Crystal record: Cs4Pd2TeSe3 (Pm)

This crystal was built from Cs2PdTe2 (Pbam) by replacing 75% of the Te by Se in an ordered pattern.

Method
HSE06: hybrid DFT, gave the structure
r2SCAN: meta-GGA DFT, relaxed for itself
MACE-MPA-0: machine-learned potential, relaxed for itself

Computing times, on virtual CPUs of a shared AMD EPYC server
Method | k-points | One run
HSE06 | 3×2×5 | 97 s on 2 CPUs
r2SCAN | 4×2×6 | 85 s on 1 CPU
r2SCAN+D3(BJ) | 4×2×6 | 59 s on 1 CPU
MACE-MPA-0 | n/a | under 1 s on 1 CPU
One run is the wall time to compute the 10-atom cell from scratch, at fixed geometry with those k-points, plus any analysis of its bands, orbitals and charges, which differs between methods. Semilocal runs correct the energies, forces and stresses of HSE06 for a coarse k-mesh, and a single run's time leaves them out.

An atom moved by 0.8 Å as the cell relaxed, so its bonds may not be those that it was built with. The cell's proportions changed by 37% as it relaxed. Spin-orbit coupling is left out of the properties listed below, though the crystal holds Te. The HSE06 k-mesh is coarse, which can put its gap about 0.05 eV off.

Structure
Monoclinic, Pm (No. 6), with a = 7.855 Å, b = 3.894 Å, c = 11.309 Å, β = 90.4°
Pd 1a (0.024, 0, 0.9947), 1a (0.493, 0, 0.5003)
Te 1b (0.820, 1/2, 0.0529)
Se 1b (0.212, 1/2, 0.9384), 1b (0.302, 1/2, 0.4509), 1b (0.684, 1/2, 0.5510)
Cs 1a (0.933, 0, 0.3387), 1a (0.059, 0, 0.6783), 1a (0.419, 0, 0.1784), 1a (0.555, 0, 0.8165)

Properties
Property | HSE06 | r2SCAN | MACE-MPA-0
Band gap (eV) | 1.88 | 1.13 | n/a
Formation energy (eV/atom) | −1.008 | −1.023 | −0.872
Volume per atom (Å³) | 34.59 | 34.31 | 35.30
Bulk modulus (GPa) | 24 | 25 | 24
Harmonic-mean hole mass (m_e) | n/a | 0.95 | n/a

In HSE06 the gap is indirect.

Stability
At 0 K, PBEsol in a DFT program finds a vibration that is very soft or unstable.